Crystal record: Li2CS3 (C2/c)

Li2CS3 was derived from Li2CO3 (C2/c) by replacing O by S.

How was it computed?
The geometry is from PBEsol (VASP, 520 eV cutoff) under symmetry constraints. Single-point runs followed with the hybrid HSE06@PBE (GPAW) and r2SCAN (Quantum ESPRESSO). Values from the machine-learned potential MACE-MPA-0 follow a separate relaxation.

Computing times, on virtual CPUs of a shared server
Method | k-points | One run
PBEsol (VASP) | 6×6×4 | not given
r2SCAN (Quantum ESPRESSO) | 6×6×4 | 6.2 min on 12 CPUs
HSE06@PBE (GPAW) | 3×3×3 | not given
MACE-MPA-0 | n/a | under 1 s on 1 CPU
One run is the wall time to compute the 12-atom cell from scratch, at fixed geometry with those k-points, plus any analysis of its bands, orbitals and charges, which differs between methods.

The formation energy's elemental references include diamond-cubic C and the S8 molecule. In PBEsol, the conduction edge lies off the points of symmetry and was only roughly located, which at times puts the electron mass 10% or more off. In PBEsol, the valence edge lies off the points of symmetry and was only roughly located, which at times puts the hole mass 10% or more off.

Where are the atoms?
data_Li2CS3
_symmetry_space_group_name_H-M 'C2/c'
_symmetry_Int_Tables_number 15
_cell_length_a 10.338
_cell_length_b 6.12
_cell_length_c 7.599
_cell_angle_alpha 90
_cell_angle_beta 107.79
_cell_angle_gamma 90
loop_
_atom_site_label
_atom_site_fract_x
_atom_site_fract_y
_atom_site_fract_z
Li1 0.2906 0.0026 0.1403
C1 0 0.03 0.75
S1 0 0.6941 0.25
S2 0.1512 0.11 0.3317

Li has 4 S at 2.38 to 2.47 Å; C has 3 S at 1.69 to 1.72 Å.

What does the calculation predict?
Property | Method and value
Band gap (eV) | PBEsol gives 1.45, HSE06@PBE gives 2.56, r2SCAN gives 1.79
Formation energy (eV/atom) | PBEsol gives −0.507, MACE-MPA-0 gives −0.509
Volume per atom (Å³) | PBEsol gives 19.07, MACE-MPA-0 gives 20.39
Harmonic-mean electron mass (m_e) | PBEsol gives 0.850
Harmonic-mean hole mass (m_e) | PBEsol gives 1.89

In PBEsol the gap is indirect; the valence edge is mainly S p; the conduction edge is mainly C p and S p.

What is known of its stability?
At 0 K, MACE-MPA-0 finds it unstable, with imaginary vibration at the zone centre (down to 40i cm⁻¹).